Relaxed structures: Rh3Sn4

In Rh3Sn4, every Rh atom was replaced by Co, Ru or Au. Each began in the structure of Rh3Sn4, and the atoms and the lattice relaxed within its symmetry.

Rh3Sn4 (R-3m), relaxed in PBEsol (our DFT code):
{"group": "R-3m", "cell": {"a": 4.532, "c": 21.986}, "sites": [["Rh", "3a", 0, 0, 0], ["Rh", "6c", 0, 0, 0.2508], ["Sn", "6c", 0, 0, 0.1278], ["Sn", "6c", 0, 0, 0.3779]]}

Rh3Sn4 (R-3m), relaxed in HSE06 (our DFT code):
{"group": "R-3m", "cell": {"a": 4.517, "c": 22.147}, "sites": [["Rh", "3a", 0, 0, 0], ["Rh", "6c", 0, 0, 0.2493], ["Sn", "6c", 0, 0, 0.1277], ["Sn", "6c", 0, 0, 0.3771]]}

Rh3Sn4 (R-3m), relaxed in optB88-vdW (SIESTA):
{"group": "R-3m", "cell": {"a": 4.625, "c": 22.559}, "sites": [["Rh", "3a", 0, 0, 0], ["Rh", "6c", 0, 0, 0.2514], ["Sn", "6c", 0, 0, 0.1279], ["Sn", "6c", 0, 0, 0.3778]]}

Co3Sn4 (R-3m), spin-polarized, relaxed in r2SCAN (our DFT code):
{"group": "R-3m", "cell": {"a": 4.404, "c": 21.227}, "sites": [["Co", "3a", 0, 0, 0], ["Co", "6c", 0, 0, 0.2526], ["Sn", "6c", 0, 0, 0.128], ["Sn", "6c", 0, 0, 0.3784]]}

Co3Sn4 (R-3m), spin-polarized, relaxed in HSE06 (our DFT code):
{"group": "R-3m", "cell": {"a": 4.409, "c": 21.2}, "sites": [["Co", "3a", 0, 0, 0], ["Co", "6c", 0, 0, 0.2523], ["Sn", "6c", 0, 0, 0.1286], ["Sn", "6c", 0, 0, 0.3795]]}

Ru3Sn4 (R-3m), relaxed in r2SCAN (our DFT code):
{"group": "R-3m", "cell": {"a": 4.529, "c": 21.771}, "sites": [["Ru", "3a", 0, 0, 0], ["Ru", "6c", 0, 0, 0.2535], ["Sn", "6c", 0, 0, 0.1281], ["Sn", "6c", 0, 0, 0.3795]]}

Ru3Sn4 (R-3m), relaxed in HSE06 (our DFT code):
{"group": "R-3m", "cell": {"a": 4.504, "c": 21.639}, "sites": [["Ru", "3a", 0, 0, 0], ["Ru", "6c", 0, 0, 0.2537], ["Sn", "6c", 0, 0, 0.1281], ["Sn", "6c", 0, 0, 0.3796]]}

Au3Sn4 (R-3m), relaxed in HSE06 (our DFT code):
{"group": "R-3m", "cell": {"a": 4.362, "c": 30.79}, "sites": [["Au", "3a", 0, 0, 0], ["Au", "6c", 0, 0, 0.2381], ["Sn", "6c", 0, 0, 0.1323], ["Sn", "6c", 0, 0, 0.3801]]}

Au3Sn4 (R-3m), relaxed in optB88-vdW (SIESTA):
{"group": "R-3m", "cell": {"a": 4.515, "c": 29.896}, "sites": [["Au", "3a", 0, 0, 0], ["Au", "6c", 0, 0, 0.2389], ["Sn", "6c", 0, 0, 0.131], ["Sn", "6c", 0, 0, 0.3788]]}

Co3Sn4 (R-3m), held on the lattice of Rh3Sn4, spin-polarized, relaxed in PBEsol (our DFT code):
{"group": "R-3m", "cell": {"a": 4.532, "c": 21.986}, "sites": [["Co", "3a", 0, 0, 0], ["Co", "6c", 0, 0, 0.2529], ["Sn", "6c", 0, 0, 0.127], ["Sn", "6c", 0, 0, 0.3766]]}

Co3Sn4 (R-3m), held on the lattice of Rh3Sn4, spin-polarized, relaxed in r2SCAN (our DFT code):
{"group": "R-3m", "cell": {"a": 4.548, "c": 22.111}, "sites": [["Co", "3a", 0, 0, 0], ["Co", "6c", 0, 0, 0.253], ["Sn", "6c", 0, 0, 0.1276], ["Sn", "6c", 0, 0, 0.3774]]}

Co3Sn4 (R-3m), held on the lattice of Rh3Sn4, spin-polarized, relaxed in HSE06 (our DFT code) (doubtful):
{"group": "R-3m", "cell": {"a": 4.52, "c": 22.123}, "sites": [["Co", "3a", 0, 0, 0], ["Co", "6c", 0, 0, 0.2537], ["Sn", "6c", 0, 0, 0.1271], ["Sn", "6c", 0, 0, 0.3834]]}
